Relaxed structures from a DFT study of As on Si's site in Si3N4 (P63/m)

They can include metastable forms and reference structures, such as a clean host or a free molecule. Learned potentials proposed many of the starting structures, and made any amorphous part.

A periodic cell (1 As, 48 N and 35 Si atoms, charge -4, net moment 1 μB), relaxed in HSE06:
84
Lattice="3.8028 -6.5866 5.8122 -7.6055 0 5.8122 -3.8028 -6.5866 -5.8122" pbc="T T T"
As -3.665 -6.028 -5.077
N -2.82 -8.673 -2.211
N -6.217 -6.413 -2.188
N -2.436 -4.583 -2.197
N -1.336 -10.767 -0.914
N -8.846 -6.799 -0.777
Si -6.184 -5.422 -0.763
Si -3.53 -9.299 -0.734
N -5.164 -8.574 -0.744
N -1.454 -6.77 -0.73
Si -1.612 -5.061 -0.748
N -4.77 -4.434 -0.7
N -1.391 -1.981 -0.725
N -7.593 -8.755 0.696
N -2.831 -8.698 0.722
Si -5.986 -8.106 0.718
Si -1.339 -7.779 0.73
Si -8.986 -7.69 0.723
N -6.158 -6.371 0.715
N -2.404 -4.59 0.733
Si -3.999 -3.921 0.723
N -3.821 -2.201 0.732
Si -2.245 -1.496 0.715
N 0.026 -8.633 0.753
N -1.394 -1.996 2.149
Si -2.446 -11.964 2.19
Si -5.471 -11.653 2.185
N -3.904 -10.997 2.161
Si -3.545 -9.307 2.171
N -5.166 -8.562 2.178
N -8.827 -6.789 2.214
N -1.466 -6.769 2.189
Si -6.219 -5.438 2.176
Si 1.429 -5.399 2.195
Si -9.181 -5.074 2.182
Si -1.575 -5.064 2.182
N -7.57 -4.376 2.217
N -4.807 -4.421 2.172
N 0.013 -4.377 2.193
Si -7.398 -2.664 2.189
Si 0.22 -2.655 2.17
N -1.35 -10.77 2.385
N -6.271 -11.214 3.648
Si -0.27 -10.479 3.565
N -7.582 -8.761 3.62
N -2.833 -8.687 3.643
Si -5.999 -8.112 3.638
Si 1.569 -8.103 3.617
Si -8.957 -7.734 3.647
Si -1.393 -7.734 3.618
N -6.152 -6.37 3.642
N 1.367 -6.394 3.615
N -2.444 -4.618 3.626
Si -4.013 -3.909 3.614
N -6.573 -2.161 3.643
N -3.788 -2.212 3.583
Si -2.197 -1.525 3.625
Si -5.151 -1.157 3.619
Si -7.875 -10.468 3.709
N -0.012 -8.761 3.689
N -3.756 -10.961 5.032
Si -5.358 -11.66 5.062
Si -3.601 -9.244 5.077
N -5.166 -8.539 5.096
N -1.455 -6.79 5.085
Si -6.208 -5.415 5.094
Si 1.367 -5.374 5.061
Si -1.637 -5.068 5.093
N -7.611 -4.388 5.08
N -4.83 -4.363 5.056
N -0.085 -4.4 5.087
Si -7.396 -2.667 5.087
N -6.066 -11.253 6.524
N -2.786 -8.765 6.542
Si -6.068 -8.093 6.546
Si -1.39 -7.739 6.529
N 1.266 -6.376 6.53
N -6.075 -6.313 6.543
N -2.495 -4.642 6.53
Si -4.04 -3.871 6.531
N -6.525 -2.253 6.528
N -5.154 -8.53 8
N -1.456 -6.8 7.98
N -4.802 -4.361 7.975

A periodic cell (1 As, 48 N and 35 Si atoms, charge -2, net moment 1 μB), relaxed in HSE06:
84
Lattice="3.8028 -6.5866 5.8122 -7.6055 0 5.8122 -3.8028 -6.5866 -5.8122" pbc="T T T"
N -2.788 -8.758 -2.174
N -6.271 -6.41 -2.159
N -2.409 -4.577 -2.199
N -1.042 -11.156 -0.754
Si -3.596 -9.236 -0.709
N -5.19 -8.548 -0.727
N -8.905 -6.802 -0.74
N -1.46 -6.765 -0.736
Si -6.178 -5.427 -0.737
Si -1.602 -5.051 -0.74
N -4.769 -4.437 -0.709
N -1.381 -1.945 -0.728
As -0.028 -12.216 0.477
N -7.594 -8.78 0.733
N -2.824 -8.714 0.727
N 0.01 -8.659 0.719
Si -6.006 -8.096 0.739
Si -1.337 -7.767 0.726
Si -8.959 -7.729 0.728
N -6.186 -6.373 0.733
N -2.402 -4.58 0.73
Si -3.998 -3.916 0.724
N -3.815 -2.197 0.735
Si -2.236 -1.507 0.72
Si -2.468 -11.983 2.217
Si -5.427 -11.648 2.182
N -3.865 -10.964 2.172
Si -3.584 -9.258 2.175
N -5.188 -8.553 2.192
N -8.996 -6.785 2.188
N -1.458 -6.771 2.185
Si -6.206 -5.432 2.187
Si 1.391 -5.422 2.173
Si -1.585 -5.063 2.178
Si -9.149 -5.037 2.185
N -7.561 -4.369 2.196
N -4.8 -4.425 2.181
N 0.005 -4.372 2.18
Si 0.212 -2.659 2.179
Si -7.394 -2.647 2.183
N -1.374 -1.94 2.172
N -1.151 -11.004 2.294
Si -0.243 -10.508 3.567
N -7.616 -8.788 3.642
N -2.797 -8.728 3.629
Si 1.563 -8.114 3.612
Si -1.379 -7.736 3.615
N -6.197 -6.377 3.643
N 1.31 -6.397 3.604
N -2.429 -4.601 3.632
Si -4.011 -3.909 3.63
N -6.582 -2.151 3.642
N -3.803 -2.207 3.608
Si -2.224 -1.518 3.635
Si -5.164 -1.151 3.627
N -6.213 -11.195 3.65
Si -7.815 -10.511 3.706
N -0.014 -8.785 3.663
Si -6.018 -8.114 3.658
Si -8.985 -7.732 3.652
Si -5.299 -11.649 5.065
N -3.731 -10.952 5.054
Si -3.585 -9.232 5.079
N -5.16 -8.541 5.093
N -1.424 -6.781 5.081
Si -6.219 -5.416 5.095
Si 1.284 -5.441 5.06
Si -1.619 -5.061 5.087
N -7.605 -4.372 5.085
N -4.824 -4.379 5.081
N -0.045 -4.362 5.075
Si -7.398 -2.654 5.087
N -6.071 -11.202 6.512
N -2.777 -8.748 6.541
Si -6.077 -8.108 6.54
Si -1.379 -7.728 6.532
N 1.275 -6.378 6.539
N -6.101 -6.328 6.536
N -2.46 -4.625 6.538
N -6.564 -2.175 6.539
Si -4.032 -3.903 6.559
N -5.158 -8.527 7.996
N -1.432 -6.788 7.99
N -4.815 -4.392 8.026

A periodic cell (1 As, 48 N and 35 Si atoms, charge -4, net moment 1 μB), relaxed in DD-RSH-CAM:
84
Lattice="3.8028 -6.5866 5.8122 -7.6055 0 5.8122 -3.8028 -6.5866 -5.8122" pbc="T T T"
As -3.688 -5.996 -5.004
N -2.807 -8.705 -2.206
N -6.188 -6.406 -2.189
N -2.456 -4.573 -2.211
N -1.251 -10.882 -0.895
N -8.851 -6.806 -0.782
Si -6.179 -5.417 -0.76
Si -1.624 -5.057 -0.759
Si -3.56 -9.269 -0.727
N -5.176 -8.566 -0.739
N -1.458 -6.766 -0.743
N -4.771 -4.424 -0.695
N -1.396 -1.982 -0.735
N -7.592 -8.758 0.702
N -2.817 -8.708 0.711
Si -5.977 -8.113 0.743
Si -1.346 -7.765 0.724
Si -8.992 -7.698 0.717
N -6.155 -6.37 0.716
N -2.405 -4.589 0.727
Si -3.995 -3.914 0.724
N -3.819 -2.197 0.732
Si -2.243 -1.495 0.706
N 0.024 -8.604 0.76
N -3.909 -11.036 2.147
N -1.388 -1.982 2.147
Si -2.436 -11.976 2.183
Si -3.419 -9.388 2.193
N -5.138 -8.589 2.179
N -8.858 -6.798 2.213
N -1.473 -6.763 2.188
Si -6.208 -5.436 2.174
Si 1.422 -5.401 2.18
Si -9.167 -5.072 2.186
Si -1.58 -5.064 2.178
N -7.565 -4.375 2.214
N -4.803 -4.412 2.173
N 0.006 -4.379 2.182
Si -7.403 -2.658 2.187
Si 0.219 -2.664 2.169
N -1.505 -10.641 2.455
N -6.258 -11.227 3.644
Si -0.301 -10.448 3.569
N -7.58 -8.775 3.622
Si -5.983 -8.127 3.621
Si 1.562 -8.098 3.611
Si -8.953 -7.747 3.647
Si -1.4 -7.713 3.628
N -6.153 -6.374 3.633
N 1.348 -6.393 3.596
N -2.436 -4.609 3.627
Si -4.006 -3.904 3.615
N -6.58 -2.167 3.643
N -3.787 -2.205 3.584
Si -2.196 -1.519 3.625
Si -5.16 -1.164 3.618
Si -7.861 -10.489 3.702
N -0.02 -8.743 3.691
N -2.841 -8.649 3.675
N -3.751 -10.957 5.035
Si 1.356 -5.384 5.044
Si -5.341 -11.668 5.055
Si -3.607 -9.234 5.085
N -5.175 -8.543 5.098
N -1.443 -6.778 5.095
Si -6.21 -5.413 5.08
Si -1.623 -5.058 5.093
N -7.62 -4.387 5.065
N -4.829 -4.361 5.051
N -0.069 -4.38 5.075
Si -7.402 -2.669 5.087
N -6.052 -11.289 6.522
N -2.788 -8.762 6.545
Si -6.068 -8.082 6.539
Si -1.391 -7.738 6.531
N 1.264 -6.379 6.517
N -6.083 -6.305 6.529
N -2.491 -4.638 6.523
Si -4.039 -3.872 6.53
N -6.523 -2.269 6.529
N -5.159 -8.527 7.997
N -1.463 -6.81 7.983
Si -1.669 -5.076 7.989
N -4.805 -4.369 7.972

A periodic cell (1 As, 48 N and 35 Si atoms, charge -2, net moment 1 μB), relaxed in DD-RSH-CAM:
84
Lattice="3.8028 -6.5866 5.8122 -7.6055 0 5.8122 -3.8028 -6.5866 -5.8122" pbc="T T T"
N -2.795 -8.761 -2.173
N -6.272 -6.409 -2.154
N -2.404 -4.581 -2.2
N -1.038 -11.159 -0.763
Si -3.602 -9.237 -0.707
N -5.193 -8.546 -0.726
N -8.907 -6.811 -0.741
N -1.464 -6.769 -0.738
Si -6.173 -5.422 -0.735
Si -1.599 -5.055 -0.741
N -4.763 -4.436 -0.704
N -1.388 -1.943 -0.729
As -0.025 -12.202 0.469
N -7.593 -8.78 0.733
N -2.827 -8.719 0.728
N 0.013 -8.633 0.72
Si -6.008 -8.091 0.739
Si -1.344 -7.763 0.727
Si -8.962 -7.736 0.729
N -6.184 -6.368 0.734
N -2.399 -4.583 0.731
Si -3.991 -3.916 0.727
N -3.814 -2.197 0.735
Si -2.238 -1.501 0.721
Si -2.468 -11.982 2.222
Si -5.424 -11.655 2.182
N -3.866 -10.966 2.172
Si -3.59 -9.259 2.176
N -5.192 -8.55 2.192
N -8.997 -6.793 2.19
N -1.462 -6.774 2.189
Si -6.202 -5.427 2.187
Si 1.394 -5.415 2.173
Si -1.582 -5.068 2.179
Si -9.145 -5.046 2.184
N -7.561 -4.371 2.195
N -4.794 -4.423 2.183
N 0.004 -4.371 2.182
Si 0.206 -2.658 2.178
Si -7.401 -2.649 2.183
N -1.379 -1.939 2.174
N -1.157 -11.006 2.314
N -6.208 -11.201 3.649
Si -0.238 -10.509 3.573
N -7.614 -8.788 3.645
N -2.803 -8.731 3.629
Si 1.559 -8.108 3.611
Si -1.384 -7.742 3.616
N -6.195 -6.371 3.644
N 1.312 -6.392 3.602
N -2.425 -4.604 3.633
Si -4.004 -3.909 3.631
N -6.587 -2.153 3.641
N -3.804 -2.207 3.609
Si -2.228 -1.515 3.637
Si -5.168 -1.157 3.626
Si -7.807 -10.512 3.701
N -0.015 -8.785 3.661
Si -6.02 -8.108 3.659
Si -8.989 -7.74 3.652
Si -5.29 -11.66 5.061
N -3.73 -10.953 5.053
Si -3.59 -9.233 5.079
N -5.163 -8.537 5.094
N -1.424 -6.786 5.081
Si -6.215 -5.409 5.095
Si 1.286 -5.438 5.059
Si -1.617 -5.066 5.087
N -7.604 -4.37 5.085
N -4.818 -4.376 5.08
N -0.045 -4.364 5.076
Si -7.406 -2.653 5.087
N -6.061 -11.219 6.507
N -2.783 -8.75 6.542
Si -6.075 -8.094 6.54
Si -1.382 -7.734 6.532
N 1.279 -6.372 6.539
N -6.097 -6.315 6.536
N -2.455 -4.629 6.539
N -6.57 -2.177 6.538
Si -4.024 -3.904 6.557
N -5.162 -8.524 7.995
N -1.433 -6.795 7.989
N -4.809 -4.39 8.023

A periodic cell (48 N and 36 Si atoms), relaxed in HSE06:
84
Lattice="3.8028 -6.5866 5.8122 -7.6055 0 5.8122 -3.8028 -6.5866 -5.8122" pbc="T T T"
N -2.784 -8.762 -2.18
N -6.196 -6.381 -2.18
N -2.428 -4.617 -2.18
N -1.018 -10.997 -0.726
Si -3.593 -9.261 -0.726
N -5.178 -8.556 -0.726
N -9.015 -6.792 -0.726
N -1.409 -6.792 -0.726
Si -6.224 -5.431 -0.726
Si -1.592 -5.067 -0.726
N -4.821 -4.411 -0.726
N -1.375 -1.97 -0.726
Si -0.21 -10.499 0.726
N -7.606 -8.782 0.727
N -2.784 -8.762 0.727
N 0 -8.782 0.726
Si -6.014 -8.106 0.727
Si -8.987 -7.742 0.727
Si -1.382 -7.742 0.726
N -6.196 -6.381 0.727
N -2.428 -4.617 0.727
Si -4.013 -3.912 0.727
N -3.803 -2.196 0.727
Si -2.211 -1.519 0.727
Si -2.421 -12.018 2.18
Si -5.394 -11.654 2.18
N -3.803 -10.978 2.18
N -1.019 -10.998 2.18
Si -3.593 -9.261 2.18
N -5.178 -8.556 2.18
N -9.015 -6.792 2.18
N -1.409 -6.792 2.18
Si -6.224 -5.431 2.18
Si 1.382 -5.431 2.18
Si -9.197 -5.067 2.18
Si -1.592 -5.067 2.18
N -7.605 -4.391 2.18
N -4.821 -4.411 2.18
N 0 -4.391 2.18
Si -7.395 -2.674 2.18
Si 0.21 -2.674 2.18
N -1.375 -1.97 2.18
N -6.231 -11.203 3.633
Si -7.816 -10.499 3.633
Si -0.21 -10.499 3.633
N -7.606 -8.782 3.633
N -2.784 -8.762 3.633
N 0 -8.782 3.633
Si -6.014 -8.106 3.633
Si 1.592 -8.106 3.633
Si -8.987 -7.742 3.633
Si -1.382 -7.742 3.633
N -6.196 -6.381 3.633
N 1.409 -6.381 3.633
N -2.428 -4.617 3.633
Si -4.013 -3.912 3.633
N -6.587 -2.176 3.633
N -3.803 -2.196 3.633
Si -2.211 -1.519 3.633
Si -5.184 -1.155 3.633
Si -5.394 -11.654 5.086
N -3.803 -10.978 5.086
Si -3.593 -9.261 5.086
N -5.178 -8.556 5.086
N -1.409 -6.792 5.086
Si -6.224 -5.431 5.086
Si 1.382 -5.431 5.086
Si -1.592 -5.067 5.086
N -7.606 -4.391 5.086
N -4.821 -4.411 5.086
N 0 -4.391 5.086
Si -7.395 -2.674 5.086
N -6.231 -11.203 6.539
N -2.784 -8.762 6.539
Si -6.014 -8.106 6.539
Si -1.382 -7.742 6.539
N -6.196 -6.381 6.539
N 1.409 -6.381 6.539
N -2.428 -4.617 6.539
Si -4.013 -3.912 6.539
N -6.587 -2.176 6.539
N -5.178 -8.556 7.992
N -1.409 -6.792 7.992
N -4.821 -4.411 7.992

A periodic cell (1 As, 48 N and 35 Si atoms, charge +1), relaxed in HSE06:
84
Lattice="3.8028 -6.5866 5.8122 -7.6055 0 5.8122 -3.8028 -6.5866 -5.8122" pbc="T T T"
N -2.778 -8.769 -2.178
N -6.196 -6.385 -2.177
N -2.424 -4.611 -2.178
N -1.033 -11.017 -0.761
Si -3.594 -9.265 -0.731
N -5.171 -8.555 -0.724
N -9.014 -6.792 -0.728
N -1.421 -6.785 -0.727
Si -6.219 -5.438 -0.722
Si -1.587 -5.056 -0.718
N -4.819 -4.413 -0.717
N -1.373 -1.971 -0.729
As -0.22 -10.492 0.727
N -7.603 -8.781 0.731
N -2.764 -8.788 0.726
N 0.007 -8.736 0.725
Si -6.012 -8.107 0.726
Si -8.983 -7.743 0.726
Si -1.414 -7.707 0.728
N -6.193 -6.383 0.727
N -2.426 -4.611 0.73
Si -4.012 -3.91 0.737
N -3.8 -2.196 0.721
Si -2.206 -1.531 0.727
Si -2.465 -12.046 2.184
Si -5.403 -11.657 2.167
N -3.811 -10.98 2.177
N -1.033 -11.018 2.214
Si -3.594 -9.264 2.183
N -5.173 -8.555 2.18
N -9.016 -6.793 2.182
N -1.419 -6.785 2.183
Si -6.215 -5.435 2.179
Si 1.377 -5.426 2.177
Si -9.171 -5.074 2.207
Si -1.592 -5.056 2.184
N -7.597 -4.392 2.178
N -4.821 -4.41 2.182
N 0.001 -4.389 2.182
Si -7.383 -2.676 2.18
Si 0.215 -2.674 2.177
N -1.37 -1.97 2.181
N -6.231 -11.204 3.628
Si -7.804 -10.489 3.594
N -7.602 -8.781 3.649
N -2.777 -8.769 3.63
N 0.001 -8.784 3.614
Si -6.007 -8.102 3.632
Si 1.598 -8.11 3.63
Si -8.989 -7.742 3.635
Si -1.382 -7.739 3.633
N -6.195 -6.381 3.633
N 1.407 -6.384 3.625
N -2.43 -4.612 3.633
Si -4.014 -3.909 3.632
N -6.583 -2.174 3.631
N -3.799 -2.195 3.632
Si -2.207 -1.527 3.634
Si -5.179 -1.159 3.631
Si -0.197 -10.491 3.671
Si -5.369 -11.663 5.056
N -3.794 -10.979 5.083
Si -3.582 -9.262 5.085
N -5.172 -8.561 5.086
N -1.401 -6.792 5.085
Si 1.336 -5.459 5.079
Si -6.224 -5.425 5.079
Si -1.603 -5.068 5.083
N -7.604 -4.388 5.085
N -4.824 -4.408 5.081
N -0.008 -4.394 5.088
Si -7.39 -2.672 5.085
N -6.2 -11.208 6.537
N -2.78 -8.762 6.537
Si -5.969 -8.079 6.537
Si -1.377 -7.742 6.538
N -6.195 -6.375 6.535
N 1.416 -6.384 6.537
N -2.436 -4.619 6.534
Si -4.017 -3.908 6.527
N -6.584 -2.171 6.538
N -5.172 -8.561 7.989
N -1.401 -6.791 7.991
N -4.823 -4.41 7.983

A periodic cell (1 As, 48 N and 35 Si atoms, atomic moments summing to 0.7 μB), relaxed in HSE06:
84
Lattice="3.8028 -6.5866 5.8122 -7.6055 0 5.8122 -3.8028 -6.5866 -5.8122" pbc="T T T"
N -2.776 -8.754 -2.18
N -2.399 -4.597 -2.155
N -6.246 -6.414 -2.143
Si -3.996 -3.926 -2.075
N -1.065 -11.059 -0.971
Si -3.576 -9.276 -0.731
N -5.158 -8.561 -0.719
N -9.02 -6.783 -0.731
N -1.409 -6.783 -0.727
Si -6.218 -5.439 -0.707
Si -1.568 -5.056 -0.712
N -1.363 -1.962 -0.729
N -4.805 -4.432 -0.645
As -0.327 -10.522 0.724
N -7.597 -8.777 0.709
N -2.75 -8.789 0.725
N 0.023 -8.716 0.725
Si -6.002 -8.108 0.728
Si -8.978 -7.73 0.724
Si -1.384 -7.715 0.728
N -6.2 -6.388 0.742
N -2.402 -4.606 0.743
N -3.783 -2.192 0.738
Si -2.192 -1.506 0.729
Si -3.991 -3.911 0.769
Si -2.448 -12.046 2.224
Si -5.39 -11.656 2.159
N -3.805 -10.985 2.168
Si -3.578 -9.274 2.181
N -5.159 -8.556 2.176
N -9.016 -6.782 2.181
N -1.413 -6.788 2.187
Si -6.217 -5.435 2.185
Si 1.395 -5.431 2.161
Si -9.187 -5.056 2.194
Si -1.569 -5.061 2.19
N -7.593 -4.391 2.187
N -4.812 -4.418 2.196
N 0.019 -4.385 2.182
Si -7.379 -2.677 2.18
Si 0.223 -2.668 2.179
N -1.362 -1.961 2.185
N -1.06 -11.076 2.42
Si -7.797 -10.493 3.528
N -6.211 -11.189 3.605
N -7.595 -8.778 3.61
N -2.777 -8.761 3.633
Si -6.001 -8.107 3.627
Si 1.592 -8.125 3.624
Si -8.979 -7.737 3.631
Si -1.37 -7.75 3.634
N -6.191 -6.384 3.633
N 1.365 -6.413 3.591
N -2.417 -4.613 3.632
Si -4.003 -3.916 3.629
N -6.575 -2.171 3.63
N -3.797 -2.206 3.632
Si -2.207 -1.536 3.645
Si -5.17 -1.153 3.633
N 0.004 -8.801 3.65
Si 1.356 -5.458 5.036
Si -5.385 -11.643 5.065
N -3.79 -10.977 5.082
Si -3.579 -9.264 5.084
N -5.163 -8.558 5.08
N -1.397 -6.798 5.086
Si -6.211 -5.428 5.077
Si -1.587 -5.073 5.08
N -7.585 -4.383 5.093
N -4.812 -4.413 5.062
N -0.004 -4.401 5.08
Si -7.382 -2.666 5.084
N -6.197 -11.185 6.536
N -2.772 -8.763 6.538
Si -5.976 -8.091 6.533
Si -1.368 -7.747 6.539
N -6.177 -6.376 6.522
N 1.44 -6.359 6.535
N -2.423 -4.617 6.521
Si -4.002 -3.906 6.493
N -6.579 -2.164 6.538
N -4.809 -4.416 7.914
N -5.163 -8.563 7.988
N -1.397 -6.793 7.987

A periodic cell (1 As, 48 N and 35 Si atoms, charge -1), relaxed in HSE06:
84
Lattice="3.8028 -6.5866 5.8122 -7.6055 0 5.8122 -3.8028 -6.5866 -5.8122" pbc="T T T"
N -2.79 -8.758 -2.175
N -6.287 -6.402 -2.152
N -2.387 -4.578 -2.207
N -4.773 -4.441 -0.757
N -1.024 -11.18 -0.736
Si -3.599 -9.236 -0.714
N -5.193 -8.542 -0.725
N -9.003 -6.776 -0.725
N -1.461 -6.766 -0.73
Si -6.189 -5.428 -0.724
Si -1.588 -5.056 -0.737
N -1.379 -1.933 -0.735
As -0.139 -12.018 0.724
N -7.611 -8.768 0.729
N -2.819 -8.727 0.727
N 0.005 -8.682 0.733
Si -6.019 -8.096 0.738
Si -1.336 -7.769 0.726
Si -8.984 -7.723 0.736
N -6.184 -6.37 0.733
N -2.407 -4.575 0.717
Si -4 -3.909 0.702
N -3.812 -2.191 0.718
Si -2.228 -1.514 0.717
Si -2.518 -12.031 2.215
Si -5.424 -11.633 2.189
N -1.014 -11.19 2.193
N -3.839 -10.948 2.19
Si -3.601 -9.229 2.173
N -5.197 -8.545 2.193
N -8.998 -6.783 2.198
N -1.47 -6.768 2.179
Si -6.186 -5.426 2.187
Si 1.386 -5.422 2.167
Si -1.593 -5.06 2.175
Si -9.106 -5.042 2.192
N -7.54 -4.363 2.191
N -4.789 -4.413 2.166
N -0.003 -4.374 2.176
Si 0.209 -2.663 2.181
Si -7.389 -2.639 2.178
N -1.376 -1.934 2.175
Si -0.197 -10.522 3.557
N -7.616 -8.788 3.649
N -2.777 -8.756 3.623
N -0.02 -8.806 3.632
Si 1.565 -8.121 3.599
Si -1.376 -7.731 3.606
N -6.188 -6.37 3.64
N 1.306 -6.406 3.597
N -2.431 -4.586 3.629
Si -4.013 -3.897 3.628
N -3.814 -2.188 3.614
N -6.584 -2.148 3.638
Si -2.227 -1.521 3.636
Si -5.181 -1.136 3.634
N -6.213 -11.188 3.663
Si -7.817 -10.506 3.712
Si -6.026 -8.106 3.662
Si -8.987 -7.735 3.66
Si 1.281 -5.451 5.041
Si -5.307 -11.623 5.083
N -3.74 -10.95 5.082
Si -3.586 -9.227 5.081
N -5.16 -8.54 5.09
N -1.421 -6.779 5.075
Si -6.213 -5.413 5.096
Si -1.621 -5.054 5.083
N -7.602 -4.371 5.08
N -4.821 -4.375 5.081
N -0.039 -4.364 5.08
Si -7.399 -2.655 5.085
N -6.092 -11.168 6.543
N -2.772 -8.741 6.536
Si -6.082 -8.111 6.538
Si -1.378 -7.721 6.532
N 1.278 -6.376 6.537
N -6.111 -6.333 6.533
N -2.451 -4.61 6.543
N -6.578 -2.172 6.541
Si -4.034 -3.898 6.561
N -5.158 -8.535 7.988
N -1.418 -6.772 7.992
N -4.813 -4.395 8.035

A periodic cell (1 As, 48 N and 35 Si atoms, charge -2, atomic moments summing to 0.6 μB), relaxed in HSE06:
84
Lattice="3.8028 -6.5866 5.8122 -7.6055 0 5.8122 -3.8028 -6.5866 -5.8122" pbc="T T T"
N -2.801 -8.716 -2.191
N -6.291 -6.402 -2.16
N -2.388 -4.583 -2.192
N -1.162 -11.005 -0.832
Si -3.578 -9.261 -0.73
N -5.179 -8.541 -0.736
N -9.004 -6.775 -0.727
N -1.448 -6.77 -0.728
Si -6.206 -5.424 -0.733
Si -1.585 -5.061 -0.731
N -4.784 -4.439 -0.742
N -1.38 -1.937 -0.732
N -7.595 -8.772 0.701
N -2.824 -8.72 0.721
Si -6.007 -8.095 0.723
Si -1.335 -7.774 0.729
Si -8.96 -7.722 0.735
N -6.176 -6.368 0.725
N -2.408 -4.584 0.721
Si -3.999 -3.91 0.705
N -3.819 -2.193 0.717
Si -2.239 -1.503 0.713
N 0.017 -8.659 0.753
As -0.031 -12.217 0.965
Si -2.521 -12.017 2.199
Si -5.44 -11.633 2.188
N -1.038 -11.161 2.209
N -3.855 -10.947 2.188
Si -3.597 -9.234 2.166
N -5.187 -8.537 2.182
N -8.9 -6.796 2.201
N -1.476 -6.768 2.184
Si -6.193 -5.43 2.186
Si 1.403 -5.411 2.175
Si -9.109 -5.063 2.202
Si -1.588 -5.059 2.18
N -7.538 -4.365 2.215
N -4.795 -4.416 2.161
N 0.001 -4.37 2.178
Si 0.21 -2.655 2.178
Si -7.392 -2.646 2.182
N -1.387 -1.949 2.166
Si -0.206 -10.529 3.567
N -7.6 -8.78 3.63
N -2.777 -8.767 3.622
N -0.021 -8.811 3.644
Si 1.56 -8.112 3.603
Si -1.377 -7.738 3.606
N -6.167 -6.368 3.642
N 1.305 -6.407 3.594
N -2.438 -4.595 3.628
Si -4.011 -3.893 3.613
N -6.584 -2.151 3.641
N -3.813 -2.186 3.605
Si -2.223 -1.519 3.63
Si -5.183 -1.136 3.636
N -6.241 -11.195 3.651
Si -7.862 -10.497 3.708
Si -6.021 -8.107 3.653
Si -8.966 -7.739 3.656
Si 1.326 -5.406 5.037
Si -5.354 -11.617 5.085
N -3.764 -10.955 5.076
Si -3.592 -9.237 5.08
N -5.157 -8.532 5.087
N -1.443 -6.793 5.076
Si -6.206 -5.411 5.095
Si -1.624 -5.066 5.082
N -7.599 -4.371 5.089
N -4.82 -4.367 5.06
N -0.064 -4.377 5.081
Si -7.398 -2.653 5.09
N -2.774 -8.754 6.538
Si -6.072 -8.102 6.542
Si -1.385 -7.725 6.534
N 1.268 -6.375 6.536
N -6.097 -6.325 6.532
N -2.459 -4.622 6.534
Si -4.03 -3.897 6.538
N -6.569 -2.163 6.54
N -6.075 -11.193 6.567
N -5.156 -8.532 7.995
N -1.43 -6.775 7.993
N -4.811 -4.376 7.987

A periodic cell (1 As, 48 N and 35 Si atoms, charge -3), relaxed in HSE06:
84
Lattice="3.8028 -6.5866 5.8122 -7.6055 0 5.8122 -3.8028 -6.5866 -5.8122" pbc="T T T"
N -2.782 -8.753 -2.181
N -6.175 -6.404 -2.194
N -2.478 -4.584 -2.221
N -8.819 -6.813 -0.759
Si -6.174 -5.42 -0.758
Si -1.632 -5.047 -0.761
N -1.05 -11.126 -0.725
Si -3.586 -9.236 -0.71
N -5.184 -8.557 -0.731
N -1.462 -6.759 -0.743
N -4.769 -4.426 -0.686
N -1.392 -1.97 -0.728
As 0.008 -12.328 0.462
N -7.575 -8.78 0.738
N -2.815 -8.705 0.714
N 0.013 -8.643 0.744
Si -1.339 -7.762 0.726
Si -8.938 -7.724 0.715
N -6.167 -6.377 0.724
N -2.408 -4.58 0.728
Si -4.002 -3.914 0.737
N -3.816 -2.198 0.75
Si -2.237 -1.506 0.719
Si -5.966 -8.113 0.761
N -3.904 -11.027 2.133
Si -2.439 -11.967 2.189
Si -5.46 -11.663 2.175
Si -3.424 -9.374 2.202
N -5.131 -8.588 2.195
N -8.985 -6.789 2.186
N -1.461 -6.758 2.186
Si -6.212 -5.437 2.18
Si 1.399 -5.416 2.173
Si -1.583 -5.057 2.175
Si -9.181 -5.039 2.174
N -7.574 -4.376 2.21
N -4.807 -4.42 2.19
N 0.007 -4.372 2.172
Si -7.399 -2.653 2.191
Si 0.226 -2.66 2.173
N -1.368 -1.961 2.161
N -1.49 -10.644 2.448
N -6.232 -11.213 3.643
Si -0.306 -10.44 3.579
N -7.602 -8.792 3.645
Si -5.988 -8.137 3.637
Si 1.564 -8.1 3.619
Si -8.969 -7.737 3.649
Si -1.394 -7.705 3.631
N -6.188 -6.387 3.635
N 1.328 -6.385 3.604
N -2.43 -4.601 3.632
Si -4.012 -3.91 3.634
N -6.574 -2.16 3.648
N -3.787 -2.211 3.598
Si -2.204 -1.518 3.627
Si -5.154 -1.161 3.626
Si -7.825 -10.517 3.731
N -0.018 -8.739 3.701
N -2.837 -8.637 3.679
N -3.738 -10.957 5.024
Si -5.324 -11.674 5.062
Si -3.599 -9.234 5.089
N -5.173 -8.549 5.106
N -1.423 -6.766 5.101
Si -6.229 -5.419 5.085
Si 1.306 -5.424 5.061
Si -1.617 -5.05 5.092
N -7.625 -4.375 5.07
N -4.839 -4.367 5.079
N -0.043 -4.359 5.065
Si -7.4 -2.654 5.089
N -6.051 -11.207 6.504
Si -6.075 -8.105 6.544
Si -1.385 -7.735 6.537
N 1.268 -6.385 6.522
N -6.096 -6.32 6.532
N -2.488 -4.642 6.529
N -6.545 -2.186 6.533
N -2.783 -8.758 6.551
Si -4.041 -3.895 6.561
N -5.16 -8.524 8.005
N -1.452 -6.805 7.993
N -4.819 -4.379 8.028
